Relaxed structures: Pb4SnS5

Films of Pb4SnS5 with (010) faces were cut to different thicknesses. Each has the bulk's composition, and bare surfaces. Indices refer to the conventional cell of the ordered crystal (C2/m). On the cubic axes of the simpler crystal in which Sn and Pb aren't told apart, (010) is of the type {110}. The in-plane lattice was held at the bulk's, and all atoms relaxed.

Pb4SnS5 (C2/m), relaxed in r2SCAN:
{"group": "C2/m", "cell": {"a": 13.939, "b": 4.203, "c": 10.295, "beta": 119.5}, "sites": [["Pb", "4i", 0.1006, 0, 0.3995], ["Pb", "4i", 0.1996, 0.5, 0.8017], ["S", "2d", 0, 0.5, 0.5], ["S", "4i", 0.0966, 0, 0.9022], ["S", "4i", 0.1979, 0.5, 0.2948], ["Sn", "2b", 0, 0.5, 0]]}

Pb4SnS5 (C2/m), relaxed in r2SCAN+rVV10:
{"group": "C2/m", "cell": {"a": 13.863, "b": 4.18, "c": 10.239, "beta": 119.49}, "sites": [["Pb", "4i", 0.1009, 0, 0.3999], ["Pb", "4i", 0.1993, 0.5, 0.8018], ["S", "2d", 0, 0.5, 0.5], ["S", "4i", 0.0965, 0, 0.9023], ["S", "4i", 0.1979, 0.5, 0.2946], ["Sn", "2b", 0, 0.5, 0]]}

The (010) surface of Pb4SnS5 (C2/m), 4.1 Å film, relaxed in r2SCAN:
20
Lattice="12.609 0.0004 0 -2.8025 9.9067 0 0 0 15.075" pbc="T T F"
Sn 0 0 6.547
Pb 7.046 1.979 6.484
Pb 1.376 3.917 6.487
Pb 8.43 5.991 6.487
Pb 2.761 7.928 6.484
S 9.814 0.961 6.904
S 4.23 3.055 6.881
S -1.401 4.953 6.889
S 5.577 6.852 6.881
S -0.008 8.946 6.904
S 6.304 0 8.186
S 0.674 1.899 8.194
S 7.698 3.993 8.171
S 2.108 5.914 8.171
S 9.133 8.008 8.194
Sn 4.903 4.954 8.528
Pb 3.527 1.037 8.588
Pb 10.466 2.975 8.591
Pb -0.66 6.932 8.591
Pb 6.279 8.87 8.588

The (010) surface of Pb4SnS5 (C2/m), 4.1 Å film, relaxed in PBEsol:
20
Lattice="12.4502 0 0 -2.7675 9.781 0 0 0 15.075" pbc="T T F"
Pb 6.951 1.955 6.504
Pb 1.359 3.865 6.505
Pb 8.323 5.916 6.505
Pb 2.732 7.826 6.504
Sn 0 0 6.568
S 4.177 3.007 6.844
S 5.506 6.774 6.844
S 9.697 0.944 6.875
S -1.384 4.891 6.857
S -0.014 8.837 6.875
S 6.225 0 8.218
S 0.664 1.883 8.231
S 7.594 3.947 8.2
S 2.088 5.834 8.2
S 9.019 7.898 8.231
Sn 4.841 4.891 8.507
Pb 3.482 1.026 8.569
Pb 10.341 2.936 8.571
Pb -0.658 6.845 8.571
Pb 6.201 8.755 8.569

The (010) surface of Pb4SnS5 (C2/m), 4.1 Å film, relaxed in r2SCAN+rVV10:
20
Lattice="12.5395 0 0 -2.7873 9.8519 0 0 0 15.075" pbc="T T F"
Sn 0 0 6.541
Pb 7.005 1.967 6.477
Pb 1.368 3.893 6.477
Pb 8.384 5.959 6.477
Pb 2.747 7.885 6.477
S 9.762 0.953 6.906
S 4.207 3.035 6.88
S -1.394 4.926 6.888
S 5.545 6.816 6.88
S -0.01 8.899 6.906
S 6.27 0 8.187
S 0.669 1.89 8.195
S 7.654 3.973 8.168
S 2.099 5.879 8.168
S 9.083 7.961 8.195
Sn 4.876 4.926 8.534
Pb 3.508 1.033 8.598
Pb 10.41 2.959 8.598
Pb -0.658 6.893 8.598
Pb 6.244 8.819 8.598

The (010) surface of Pb4SnS5 (C2/m), 6.2 Å film, relaxed in r2SCAN:
30
Lattice="12.609 0.0004 0 -2.8025 9.9067 0 0 0 17.1499" pbc="T T F"
Pb 7.411 1.815 6.545
Pb 2.395 8.092 6.545
S 9.854 0.92 6.556
Pb 1.329 4.058 6.632
S -1.401 4.953 6.6
Pb 8.478 5.849 6.632
S -0.047 8.988 6.556
Sn 0 0 6.652
S 4.147 3.362 6.78
S 5.659 6.545 6.78
S 6.304 0 8.575
Pb 3.58 1.251 8.575
S 0.648 1.857 8.575
Pb 10.556 2.99 8.575
S 7.626 3.835 8.575
Sn 4.903 4.954 8.575
S 2.181 6.072 8.575
Pb -0.75 6.917 8.575
S 9.159 8.05 8.575
Pb 6.226 8.656 8.575
S 4.147 3.362 10.37
S 5.659 6.545 10.37
Sn 0 0 10.498
Pb 1.329 4.058 10.518
Pb 8.478 5.849 10.518
S 9.854 0.92 10.594
Pb 7.411 1.815 10.605
S -1.401 4.953 10.55
Pb 2.395 8.092 10.605
S -0.047 8.988 10.594

The (010) surface of Pb4SnS5 (C2/m), 6.2 Å film, relaxed in PBEsol:
30
Lattice="12.4502 0 0 -2.7675 9.781 0 0 0 17.1499" pbc="T T F"
S 9.735 0.921 6.586
Pb 7.254 1.832 6.586
Pb 1.314 3.965 6.628
S -1.384 4.891 6.6
Pb 8.369 5.816 6.628
Pb 2.429 7.949 6.586
S -0.052 8.86 6.586
Sn 0 0 6.691
S 4.136 3.279 6.77
S 5.547 6.503 6.77
S 6.225 0 8.575
Pb 3.519 1.19 8.575
S 0.661 1.908 8.575
Pb 10.398 2.956 8.575
S 7.524 3.83 8.575
Sn 4.841 4.891 8.575
S 2.159 5.951 8.575
Pb -0.716 6.826 8.575
S 9.022 7.874 8.575
Pb 6.164 8.591 8.575
S 4.136 3.279 10.38
S 5.547 6.503 10.38
Sn 0 0 10.459
Pb 1.314 3.965 10.522
S -1.384 4.891 10.55
Pb 8.369 5.816 10.522
S 9.735 0.921 10.564
Pb 7.254 1.832 10.564
Pb 2.429 7.949 10.564
S -0.052 8.86 10.564

The (010) surface of Pb4SnS5 (C2/m), 6.2 Å film, relaxed in r2SCAN+rVV10:
30
Lattice="12.5395 0 0 -2.7873 9.8519 0 0 0 17.1499" pbc="T T F"
Pb 7.334 1.825 6.549
Pb 2.418 8.027 6.549
Sn 0 0 6.645
S 9.792 0.922 6.561
Pb 1.322 4.014 6.624
S -1.394 4.926 6.6
Pb 8.43 5.838 6.624
S -0.04 8.93 6.561
S 4.145 3.324 6.779
S 5.607 6.528 6.779
S 6.27 0 8.575
Pb 3.554 1.217 8.575
S 0.641 1.853 8.575
Pb 10.482 2.969 8.575
S 7.575 3.835 8.575
Sn 4.876 4.926 8.575
S 2.177 6.016 8.575
Pb -0.73 6.883 8.575
S 9.111 7.999 8.575
Pb 6.198 8.635 8.575
S 4.145 3.324 10.371
S 5.607 6.528 10.371
Sn 0 0 10.505
Pb 1.322 4.014 10.526
S -1.394 4.926 10.55
Pb 8.43 5.838 10.526
S 9.792 0.922 10.589
Pb 7.334 1.825 10.601
Pb 2.418 8.027 10.601
S -0.04 8.93 10.589

The (010) surface of Pb4SnS5 (C2/m), 8.3 Å film, relaxed in r2SCAN:
40
Lattice="12.609 0.0004 0 -2.8025 9.9067 0 0 0 19.2249" pbc="T T F"
Pb 1.367 3.98 6.29
Pb 8.439 5.927 6.29
Sn 0 0 6.36
Pb 7.045 1.972 6.372
Pb 2.761 7.935 6.372
S 4.242 3.059 6.648
S 5.565 6.848 6.648
S 9.827 0.94 6.678
S -1.401 4.953 6.651
S -0.021 8.968 6.678
S 0.69 1.953 7.987
S 9.117 7.954 7.987
S 6.304 0 8.111
S 7.712 3.988 8.081
S 2.094 5.919 8.081
Sn 4.903 4.954 8.299
Pb 3.485 1.044 8.408
Pb 10.517 2.952 8.406
Pb -0.71 6.955 8.406
Pb 6.321 8.863 8.408
Pb 6.995 2.002 10.819
Pb 1.418 3.91 10.817
Pb 8.388 5.997 10.817
Pb 2.811 7.905 10.819
Sn 0 0 10.926
S 9.8 0.966 11.144
S -1.401 4.953 11.114
S 0.007 8.941 11.144
S 4.213 3.001 11.238
S 5.593 6.906 11.238
S 7.685 4.014 12.547
S 2.121 5.893 12.547
S 6.304 0 12.574
S 0.662 1.895 12.577
S 9.145 8.012 12.577
Pb 3.536 0.973 12.935
Pb 10.467 2.982 12.853
Sn 4.903 4.954 12.865
Pb -0.66 6.925 12.853
Pb 6.27 8.934 12.935

The (010) surface of Pb4SnS5 (C2/m), 8.3 Å film, relaxed in PBEsol:
40
Lattice="12.4502 0 0 -2.7675 9.781 0 0 0 19.2249" pbc="T T F"
Pb 1.363 3.902 6.418
Pb 8.32 5.88 6.418
Sn 0 0 6.507
Pb 6.953 1.957 6.467
Pb 2.729 7.824 6.467
S 9.707 0.938 6.702
S 4.186 3.01 6.706
S -1.384 4.891 6.683
S 5.497 6.771 6.706
S -0.024 8.843 6.702
S 6.225 0 8.214
S 0.68 1.925 8.168
S 7.6 3.946 8.203
S 2.083 5.835 8.203
S 9.003 7.856 8.168
Sn 4.841 4.891 8.39
Pb 3.455 1.012 8.468
Pb 10.37 2.924 8.454
Pb -0.687 6.857 8.454
Pb 6.227 8.769 8.468
Sn 0 0 10.834
Pb 6.922 1.966 10.771
Pb 1.386 3.878 10.757
Pb 8.297 5.903 10.757
Pb 2.761 7.815 10.771
S 9.692 0.945 11.022
S -1.384 4.891 11.011
S -0.009 8.836 11.022
S 4.162 2.966 11.057
S 5.521 6.815 11.057
S 6.225 0 12.542
S 0.656 1.88 12.519
S 7.585 3.952 12.523
S 2.098 5.829 12.523
S 9.027 7.901 12.519
Sn 4.841 4.891 12.718
Pb 3.479 0.989 12.807
Pb 10.338 2.934 12.758
Pb -0.655 6.847 12.758
Pb 6.204 8.792 12.807

The (010) surface of Pb4SnS5 (C2/m), 8.3 Å film, relaxed in r2SCAN+rVV10:
40
Lattice="12.5395 0 0 -2.7873 9.8519 0 0 0 19.2249" pbc="T T F"
Pb 1.362 3.954 6.322
Pb 8.39 5.898 6.322
Sn 0 0 6.398
Pb 7.006 1.963 6.4
Pb 2.746 7.889 6.4
S 9.774 0.934 6.714
S 4.219 3.04 6.694
S -1.394 4.926 6.685
S 5.533 6.812 6.694
S -0.022 8.918 6.714
S 0.687 1.944 8.032
S 9.066 7.908 8.032
S 6.27 0 8.144
S 7.667 3.967 8.12
S 2.085 5.885 8.12
Pb 10.458 2.936 8.45
Sn 4.876 4.926 8.352
Pb -0.706 6.916 8.45
Pb 3.468 1.034 8.459
Pb 6.284 8.818 8.459
Pb 6.957 1.99 10.775
Pb 1.408 3.892 10.766
Pb 8.344 5.96 10.766
Pb 2.795 7.862 10.775
Sn 0 0 10.873
S 9.748 0.959 11.105
S -1.394 4.926 11.081
S 0.004 8.893 11.105
S 4.19 2.982 11.193
S 5.563 6.87 11.193
S 6.27 0 12.54
S 0.657 1.886 12.531
S 7.642 3.992 12.511
S 2.11 5.86 12.511
S 9.095 7.966 12.531
Pb 10.41 2.963 12.825
Sn 4.876 4.926 12.827
Pb -0.657 6.889 12.825
Pb 3.514 0.972 12.903
Pb 6.238 8.88 12.903
